Relaxed structures: LaRu3Si2

Hydrostatic pressure was applied to LaRu3Si2. The atoms and the lattice relaxed at each pressure.

LaRu3Si2 (P6/mmm), relaxed in PBE (VASP):
{"group": "P6/mmm", "cell": {"a": 5.701, "c": 3.593}, "sites": [["La", "1a", 0, 0, 0], ["Ru", "3g", 0, 0.5, 0.5], ["Si", "2c", "1/3", "2/3", 0]]}

LaRu3Si2 (P6/mmm), relaxed in r2SCAN (VASP) (doubtful: it relaxed to a cell whose proportions differ from the given one's by over 8%):
{"group": "P6/mmm", "cell": {"a": 5.94, "c": 3.278}, "sites": [["La", "1a", 0, 0, 0], ["Ru", "3g", 0, 0.5, 0.5], ["Si", "2c", "1/3", "2/3", 0]]}

LaRu3Si2 (P6/mmm), at 4 GPa, relaxed in PBE (VASP):
{"group": "P6/mmm", "cell": {"a": 5.652, "c": 3.574}, "sites": [["La", "1a", 0, 0, 0], ["Ru", "3g", 0, 0.5, 0.5], ["Si", "2c", "1/3", "2/3", 0]]}

LaRu3Si2 (P6/mmm), at 4 GPa, relaxed in r2SCAN (VASP) (doubtful: it relaxed to a cell whose proportions differ from the given one's by over 8%):
{"group": "P6/mmm", "cell": {"a": 5.895, "c": 3.259}, "sites": [["La", "1a", 0, 0, 0], ["Ru", "3g", 0, 0.5, 0.5], ["Si", "2c", "1/3", "2/3", 0]]}

LaRu3Si2 (P6/mmm), at 8 GPa, relaxed in PBE (VASP):
{"group": "P6/mmm", "cell": {"a": 5.609, "c": 3.557}, "sites": [["La", "1a", 0, 0, 0], ["Ru", "3g", 0, 0.5, 0.5], ["Si", "2c", "1/3", "2/3", 0]]}

LaRu3Si2 (P6/mmm), at 8 GPa, relaxed in r2SCAN (VASP) (doubtful: it relaxed to a cell whose proportions differ from the given one's by over 8%):
{"group": "P6/mmm", "cell": {"a": 5.854, "c": 3.242}, "sites": [["La", "1a", 0, 0, 0], ["Ru", "3g", 0, 0.5, 0.5], ["Si", "2c", "1/3", "2/3", 0]]}

LaRu3Si2 (P6/mmm), at 12 GPa, relaxed in PBE (VASP):
{"group": "P6/mmm", "cell": {"a": 5.57, "c": 3.54}, "sites": [["La", "1a", 0, 0, 0], ["Ru", "3g", 0, 0.5, 0.5], ["Si", "2c", "1/3", "2/3", 0]]}

LaRu3Si2 (P6/mmm), at 12 GPa, relaxed in PBEsol (Quantum ESPRESSO):
{"group": "P6/mmm", "cell": {"a": 5.506, "c": 3.523}, "sites": [["La", "1a", 0, 0, 0], ["Ru", "3g", 0, 0.5, 0.5], ["Si", "2c", "1/3", "2/3", 0]]}

LaRu3Si2 (P6/mmm), at 12 GPa, relaxed in r2SCAN (VASP) (doubtful: it relaxed to a cell whose proportions differ from the given one's by over 8%):
{"group": "P6/mmm", "cell": {"a": 5.816, "c": 3.226}, "sites": [["La", "1a", 0, 0, 0], ["Ru", "3g", 0, 0.5, 0.5], ["Si", "2c", "1/3", "2/3", 0]]}
